Relaxed structures: InScN2

The Sc and In atoms of InScN2 were arranged in different patterns on the sites that they share. All patterns used one cell of 16 atoms with 8 of these sites, and the atoms and the lattice relaxed.

InScN2 (P-3m1), P-3m1 order with 50% unlike pairs, relaxed in HSE06:
{"group": "P-3m1", "cell": {"a": 3.727, "c": 9.284}, "sites": [["In", "2d", "1/3", "2/3", 0.1302], ["N", "2d", "1/3", "2/3", 0.3853], ["N", "2d", "1/3", "2/3", 0.8703], ["Sc", "2d", "1/3", "2/3", 0.6211]]}

InScN2 (P-3m1), P-3m1 order with 50% unlike pairs, relaxed in PBEsol:
{"group": "P-3m1", "cell": {"a": 3.722, "c": 9.263}, "sites": [["In", "2d", "1/3", "2/3", 0.8694], ["N", "2d", "1/3", "2/3", 0.1297], ["N", "2d", "1/3", "2/3", 0.6134], ["Sc", "2d", "1/3", "2/3", 0.3792]]}

InScN2 (P-3m1), P-3m1 order with 50% unlike pairs, relaxed in r2SCAN:
{"group": "P-3m1", "cell": {"a": 3.738, "c": 9.298}, "sites": [["In", "2d", "1/3", "2/3", 0.1299], ["N", "2d", "1/3", "2/3", 0.3854], ["N", "2d", "1/3", "2/3", 0.8707], ["Sc", "2d", "1/3", "2/3", 0.6212]]}

InScN2 (P-3m1), P-3m1 order with 50% unlike pairs, relaxed in r2SCAN+rVV10:
{"group": "P-3m1", "cell": {"a": 3.73, "c": 9.271}, "sites": [["In", "2d", "1/3", "2/3", 0.8702], ["N", "2d", "1/3", "2/3", 0.1291], ["N", "2d", "1/3", "2/3", 0.6148], ["Sc", "2d", "1/3", "2/3", 0.3785]]}

InScN2 (P-6m2), relaxed in HSE06:
{"group": "P-6m2", "cell": {"a": 3.727, "c": 4.645}, "sites": [["In", "1c", "1/3", "2/3", 0], ["N", "1a", 0, 0, 0], ["N", "1d", "1/3", "2/3", 0.5], ["Sc", "1b", 0, 0, 0.5]]}

InScN2 (P-6m2), relaxed in r2SCAN:
{"group": "P-6m2", "cell": {"a": 3.736, "c": 4.657}, "sites": [["In", "1c", "1/3", "2/3", 0], ["N", "1a", 0, 0, 0], ["N", "1d", "1/3", "2/3", 0.5], ["Sc", "1b", 0, 0, 0.5]]}

InScN2 (P-6m2), relaxed in r2SCAN+rVV10:
{"group": "P-6m2", "cell": {"a": 3.728, "c": 4.644}, "sites": [["In", "1c", "1/3", "2/3", 0], ["N", "1a", 0, 0, 0], ["N", "1d", "1/3", "2/3", 0.5], ["Sc", "1b", 0, 0, 0.5]]}

InScN2 (P3m1), relaxed in HSE06:
{"group": "P3m1", "cell": {"a": 3.724, "c": 18.612}, "sites": [["In", "1b", "1/3", "2/3", 0.5589], ["In", "1c", "2/3", "1/3", 0.4282], ["In", "1c", "2/3", "1/3", 0.6892], ["In", "1c", "2/3", "1/3", 0.9397], ["N", "1b", "1/3", "2/3", 0.1838], ["N", "1b", "1/3", "2/3", 0.4285], ["N", "1b", "1/3", "2/3", 0.6899], ["N", "1b", "1/3", "2/3", 0.9391], ["N", "1c", "2/3", "1/3", 0.0662], ["N", "1c", "2/3", "1/3", 0.3015], ["N", "1c", "2/3", "1/3", 0.5588], ["N", "1c", "2/3", "1/3", 0.8146], ["Sc", "1b", "1/3", "2/3", 0.0633], ["Sc", "1b", "1/3", "2/3", 0.3042], ["Sc", "1b", "1/3", "2/3", 0.8146], ["Sc", "1c", "2/3", "1/3", 0.1838]]}

InScN2 (P3m1), relaxed in PBEsol:
{"group": "P3m1", "cell": {"a": 3.718, "c": 18.583}, "sites": [["In", "1b", "1/3", "2/3", 0.5587], ["In", "1c", "2/3", "1/3", 0.4276], ["In", "1c", "2/3", "1/3", 0.6894], ["In", "1c", "2/3", "1/3", 0.9401], ["N", "1b", "1/3", "2/3", 0.1838], ["N", "1b", "1/3", "2/3", 0.4281], ["N", "1b", "1/3", "2/3", 0.6902], ["N", "1b", "1/3", "2/3", 0.9393], ["N", "1c", "2/3", "1/3", 0.067], ["N", "1c", "2/3", "1/3", 0.3006], ["N", "1c", "2/3", "1/3", 0.5587], ["N", "1c", "2/3", "1/3", 0.8149], ["Sc", "1b", "1/3", "2/3", 0.0635], ["Sc", "1b", "1/3", "2/3", 0.3037], ["Sc", "1b", "1/3", "2/3", 0.8149], ["Sc", "1c", "2/3", "1/3", 0.1837]]}

InScN2 (P3m1), relaxed in r2SCAN:
{"group": "P3m1", "cell": {"a": 3.735, "c": 18.642}, "sites": [["In", "1b", "1/3", "2/3", 0.5589], ["In", "1c", "2/3", "1/3", 0.4285], ["In", "1c", "2/3", "1/3", 0.689], ["In", "1c", "2/3", "1/3", 0.9396], ["N", "1b", "1/3", "2/3", 0.1839], ["N", "1b", "1/3", "2/3", 0.4288], ["N", "1b", "1/3", "2/3", 0.6896], ["N", "1b", "1/3", "2/3", 0.9389], ["N", "1c", "2/3", "1/3", 0.0663], ["N", "1c", "2/3", "1/3", 0.3016], ["N", "1c", "2/3", "1/3", 0.5588], ["N", "1c", "2/3", "1/3", 0.8144], ["Sc", "1b", "1/3", "2/3", 0.0632], ["Sc", "1b", "1/3", "2/3", 0.3044], ["Sc", "1b", "1/3", "2/3", 0.8144], ["Sc", "1c", "2/3", "1/3", 0.1839]]}

InScN2 (P3m1), relaxed in r2SCAN+rVV10:
{"group": "P3m1", "cell": {"a": 3.727, "c": 18.588}, "sites": [["In", "1b", "1/3", "2/3", 0.5589], ["In", "1c", "2/3", "1/3", 0.4287], ["In", "1c", "2/3", "1/3", 0.6888], ["In", "1c", "2/3", "1/3", 0.9394], ["N", "1b", "1/3", "2/3", 0.184], ["N", "1b", "1/3", "2/3", 0.4291], ["N", "1b", "1/3", "2/3", 0.6895], ["N", "1b", "1/3", "2/3", 0.9388], ["N", "1c", "2/3", "1/3", 0.0662], ["N", "1c", "2/3", "1/3", 0.3019], ["N", "1c", "2/3", "1/3", 0.5589], ["N", "1c", "2/3", "1/3", 0.8142], ["Sc", "1b", "1/3", "2/3", 0.063], ["Sc", "1b", "1/3", "2/3", 0.3046], ["Sc", "1b", "1/3", "2/3", 0.8142], ["Sc", "1c", "2/3", "1/3", 0.1839]]}

InScN2 (P-3m1), P-3m1 order with 25% unlike pairs, relaxed in HSE06:
{"group": "P-3m1", "cell": {"a": 3.723, "c": 18.634}, "sites": [["In", "2d", "1/3", "2/3", 0.3041], ["In", "2d", "1/3", "2/3", 0.5656], ["N", "2d", "1/3", "2/3", 0.1773], ["N", "2d", "1/3", "2/3", 0.4345], ["N", "2d", "1/3", "2/3", 0.6958], ["N", "2d", "1/3", "2/3", 0.9397], ["Sc", "2d", "1/3", "2/3", 0.0598], ["Sc", "2d", "1/3", "2/3", 0.8199]]}

InScN2 (P-3m1), P-3m1 order with 25% unlike pairs, relaxed in PBEsol:
{"group": "P-3m1", "cell": {"a": 3.718, "c": 18.597}, "sites": [["In", "2d", "1/3", "2/3", 0.3034], ["In", "2d", "1/3", "2/3", 0.5659], ["N", "2d", "1/3", "2/3", 0.1762], ["N", "2d", "1/3", "2/3", 0.4342], ["N", "2d", "1/3", "2/3", 0.6963], ["N", "2d", "1/3", "2/3", 0.9398], ["Sc", "2d", "1/3", "2/3", 0.0596], ["Sc", "2d", "1/3", "2/3", 0.8204]]}

InScN2 (P-3m1), P-3m1 order with 25% unlike pairs, relaxed in r2SCAN:
{"group": "P-3m1", "cell": {"a": 3.734, "c": 18.658}, "sites": [["In", "2d", "1/3", "2/3", 0.3044], ["In", "2d", "1/3", "2/3", 0.5655], ["N", "2d", "1/3", "2/3", 0.1774], ["N", "2d", "1/3", "2/3", 0.4346], ["N", "2d", "1/3", "2/3", 0.6954], ["N", "2d", "1/3", "2/3", 0.9396], ["Sc", "2d", "1/3", "2/3", 0.0599], ["Sc", "2d", "1/3", "2/3", 0.8196]]}

InScN2 (P-3m1), P-3m1 order with 25% unlike pairs, relaxed in r2SCAN+rVV10:
{"group": "P-3m1", "cell": {"a": 3.727, "c": 18.6}, "sites": [["In", "2d", "1/3", "2/3", 0.3047], ["In", "2d", "1/3", "2/3", 0.5654], ["N", "2d", "1/3", "2/3", 0.1777], ["N", "2d", "1/3", "2/3", 0.4347], ["N", "2d", "1/3", "2/3", 0.6951], ["N", "2d", "1/3", "2/3", 0.9395], ["Sc", "2d", "1/3", "2/3", 0.06], ["Sc", "2d", "1/3", "2/3", 0.8193]]}
